Relaxed structures: In2PAs

One point defect at a time was put into In2PAs: P vacancy (site 2 of 3); In vacancy (site 5 of 6). The perfect cell has 24 atoms. Its lattice was held, and the atoms relaxed.

In2PAs (Cm), relaxed in PBE (VASP):
{"group": "Cm", "cell": {"a": 22.312, "b": 4.297, "c": 7.435, "beta": 109.42}, "sites": [["As", "2a", 0.0427, 0, 0.3738], ["As", "2a", 0.043, 0.5, 0.8784], ["As", "2a", 0.3738, 0, 0.3731], ["In", "2a", 0.0001, 0.5, 0.5012], ["In", "2a", 0.1694, 0, 0.5019], ["In", "2a", 0.1706, 0.5, 0.0047], ["In", "2a", 0.3316, 0.5, 0.5046], ["In", "2a", 0.332, 0, 0.9923], ["In", "2a", 0.4964, 0.5, 0.9954], ["P", "2a", 0.2089, 0, 0.8742], ["P", "2a", 0.2089, 0.5, 0.3768], ["P", "2a", 0.3732, 0.5, 0.8736]]}

A neutral P vacancy (site 2 of 3) in In2PAs (Cm), 24-atom cell, relaxed in PBE (VASP):
23
Lattice="-2.4756 4.2965 7.011 2.4756 4.2965 -7.011 -11.1561 2.1483 -0.0056" pbc="T T T"
As -8.668 6.48 -4.565
P -4.957 4.288 -4.366
As -1.201 6.429 -4.379
In -6.172 6.444 -3.552
In -2.537 4.323 -3.476
In -9.815 4.351 -3.501
In -9.86 8.555 -3.438
P -6.07 2.111 -0.852
As -9.927 4.292 -0.855
P -2.467 4.271 -0.884
P -6.268 6.446 -0.909
As -9.996 8.777 -0.811
In -3.532 2.009 -0.056
In -3.869 6.22 0.016
In -11.137 6.517 -0.044
In -7.417 8.644 0.035
In -7.349 4.232 0.061
As -11.118 6.435 2.625
P -7.36 4.292 2.698
As -3.689 6.466 2.655
In -8.617 6.432 3.541
In -4.907 4.274 3.603
In -3.023 4.461 6.744

A neutral In vacancy (site 5 of 6) in In2PAs (Cm), 24-atom cell, spin-polarized, relaxed in PBE (VASP):
23
Lattice="-2.4756 4.2965 7.011 2.4756 4.2965 -7.011 -11.1561 2.1483 -0.0056" pbc="T T T"
P -4.807 4.275 -4.366
As -8.626 6.425 -4.391
As -1.381 6.238 -4.334
In 1.108 2.185 -3.522
In -6.05 6.387 -3.508
In 1.162 6.419 -3.527
P -6.16 2.14 -0.894
As -9.894 4.311 -0.86
P -2.524 4.302 -0.947
P -6.155 6.442 -0.897
As -9.885 8.577 -0.861
In -3.694 2.174 -0.022
In -7.337 4.294 0.017
In -0.14 4.3 -0.036
In -3.696 6.423 -0.014
In -7.327 8.585 0.054
P -7.413 4.294 2.633
As -11.168 6.466 2.637
As -3.902 6.685 2.677
In -4.941 4.304 3.492
In -8.572 6.483 3.499
P -4.994 4.296 6.108
In -2.551 4.295 6.97
